Relaxed structures: Mo3Ni

In Mo3Ni, every Mo atom was replaced by Nb, Ta or W. Each began in the structure of Mo3Ni, and the atoms and the lattice relaxed within its symmetry.

Mo3Ni (Pm-3m), relaxed in TPSS (VASP):
{"group": "Pm-3m", "cell": {"a": 3.855}, "sites": [["Mo", "3c", 0, 0.5, 0.5], ["Ni", "1a", 0, 0, 0]]}

Nb3Ni (Pm-3m), unstable to distortion according to a learned potential, relaxed in PBEsol (our DFT code):
{"group": "Pm-3m", "cell": {"a": 3.988}, "sites": [["Nb", "3c", 0, 0.5, 0.5], ["Ni", "1a", 0, 0, 0]]}

Nb3Ni (Pm-3m), unstable to distortion according to a learned potential, relaxed in PBE (VASP):
{"group": "Pm-3m", "cell": {"a": 4.035}, "sites": [["Nb", "3c", 0, 0.5, 0.5], ["Ni", "1a", 0, 0, 0]]}

W3Ni (Pm-3m), relaxed in TPSS (VASP):
{"group": "Pm-3m", "cell": {"a": 3.886}, "sites": [["Ni", "1a", 0, 0, 0], ["W", "3c", 0, 0.5, 0.5]]}
